Relaxed structures: SrNi11AuB6

A second Au atom was put on Ni sites at different distances from the first, in Au-doped SrNi12B6. All runs used one cell of 19 atoms, in which the atoms and the lattice relaxed.

SrNi11AuB6 (Cm), relaxed in r2SCAN:
{"group": "Cm", "cell": {"a": 7.444, "b": 9.745, "c": 6.047, "beta": 113.96}, "sites": [["Au", "2a", 0.0713, 0.5, 0.8255], ["B", "2a", 0.2164, 0, 0.6291], ["B", "2a", 0.2676, 0.5, 0.3591], ["B", "4b", 0.0453, 0.2704, 0.7645], ["B", "4b", 0.4406, 0.2082, 0.2301], ["Ni", "2a", 0.4708, 0, 0.2029], ["Ni", "4b", 0.1788, 0.353, 0.5363], ["Ni", "4b", 0.1803, 0.3066, 0.1335], ["Ni", "4b", 0.3108, 0.1791, 0.867], ["Ni", "4b", 0.3276, 0.1385, 0.4651], ["Ni", "4b", 0.4965, 0.369, 0.492], ["Sr", "2a", 0.014, 0, 0.0064]]}

SrNi11AuB6 (Cm), relaxed in PBEsol:
{"group": "Cm", "cell": {"a": 7.413, "b": 9.678, "c": 6.029, "beta": 114.0}, "sites": [["Au", "2a", 0.4287, 0, 0.1741], ["B", "2a", 0.2344, 0, 0.6505], ["B", "2a", 0.2807, 0.5, 0.3619], ["B", "4b", 0.0562, 0.29, 0.7678], ["B", "4b", 0.4575, 0.2302, 0.2368], ["Ni", "2a", 0.0331, 0.5, 0.7991], ["Ni", "4b", 0.0029, 0.1308, 0.5087], ["Ni", "4b", 0.1739, 0.3626, 0.5371], ["Ni", "4b", 0.1895, 0.3204, 0.1324], ["Ni", "4b", 0.3192, 0.193, 0.8659], ["Ni", "4b", 0.3192, 0.145, 0.4614], ["Sr", "2a", 0.4861, 0.5, 0.9942]]}

SrNi10Au2B6 (P1), close pair, relaxed in r2SCAN:
19
Lattice="4.8454 2.9009 2.4781 -4.8349 2.8355 2.5296 -0.0502 -5.778 2.5509" pbc="T T T"
Au 1.146 -0.733 2.623
B -1.82 1.004 2.621
Ni -1.472 -0.954 2.751
Ni 0.072 1.684 2.82
B -0.089 -2.611 2.881
B 2.128 1.423 3.013
Ni -1.808 -3.263 3.82
Ni 1.754 -3.082 3.824
Ni -3.627 -0.126 3.844
Ni 3.526 -0.119 3.827
Ni 1.748 3.22 3.783
Au -1.693 3.327 3.818
Ni -1.359 0.736 4.58
Ni -0.046 -1.596 4.684
B -2.08 -1.13 4.677
Ni 1.339 0.751 4.755
B 1.932 -1.204 4.903
B 0.009 2.199 4.885
Sr -0.057 0.057 7.479

SrNi10Au2B6 (P1), close pair, relaxed in PBEsol:
19
Lattice="4.8143 2.8667 2.4654 -4.8167 2.8257 2.514 -0.035 -5.7361 2.5393" pbc="T T T"
Au 1.151 -0.732 2.615
Ni -1.447 -0.924 2.708
B -1.883 1.031 2.664
Ni 0.059 1.644 2.786
B -0.073 -2.6 2.879
B 2.136 1.407 3.017
Ni -1.8 -3.226 3.805
Ni 1.759 -3.076 3.803
Ni -3.59 -0.094 3.804
Ni 3.519 -0.129 3.805
Ni 1.707 3.199 3.765
Au -1.695 3.293 3.79
B -2.088 -1.158 4.618
Ni -1.332 0.713 4.596
Ni -0.038 -1.573 4.672
B 1.961 -1.219 4.84
Ni 1.323 0.734 4.751
B 0.017 2.216 4.822
Sr -0.06 0.058 7.448

SrNi10Au2B6 (P1), far pair, relaxed in r2SCAN:
19
Lattice="4.9309 2.9517 2.5401 -4.7911 2.754 2.4904 -0.1014 -5.7327 2.5457" pbc="T T T"
Au 1.227 -0.756 2.581
B -1.831 1.22 2.847
B 2.143 1.244 2.766
Ni 0.089 1.669 2.827
B -0.099 -2.585 2.884
Ni -1.392 -0.883 2.863
Ni 1.763 -3.166 3.802
Ni -1.826 -3.146 3.822
Ni -3.632 -0.271 3.845
Ni -1.618 3.157 3.768
Au 1.886 3.289 3.847
Ni 3.571 0.031 3.851
Ni -0.001 -1.589 4.706
Ni -1.306 0.714 4.685
Ni 1.411 0.822 4.706
B -2.005 -1.239 4.79
B 2.034 -1.038 4.801
B -0.016 2.222 4.884
Sr -0.017 0.033 7.487

SrNi10Au2B6 (P1), far pair, relaxed in PBEsol:
19
Lattice="4.8968 2.9146 2.5306 -4.7711 2.7474 2.4741 -0.082 -5.6906 2.5343" pbc="T T T"
Au 1.229 -0.75 2.554
Ni -1.367 -0.856 2.833
B 2.142 1.237 2.779
Ni 0.064 1.626 2.793
B -0.081 -2.573 2.886
B -1.891 1.232 2.88
Ni -1.607 3.146 3.75
Ni -1.814 -3.121 3.802
Ni 1.769 -3.14 3.792
Ni -3.593 -0.251 3.814
Ni 3.567 0.032 3.831
Au 1.855 3.255 3.828
Ni 0.007 -1.562 4.691
B -2.003 -1.238 4.746
B 2.071 -1.082 4.732
Ni -1.283 0.706 4.699
Ni 1.389 0.783 4.698
B -0.007 2.234 4.83
Sr -0.012 0.038 7.453
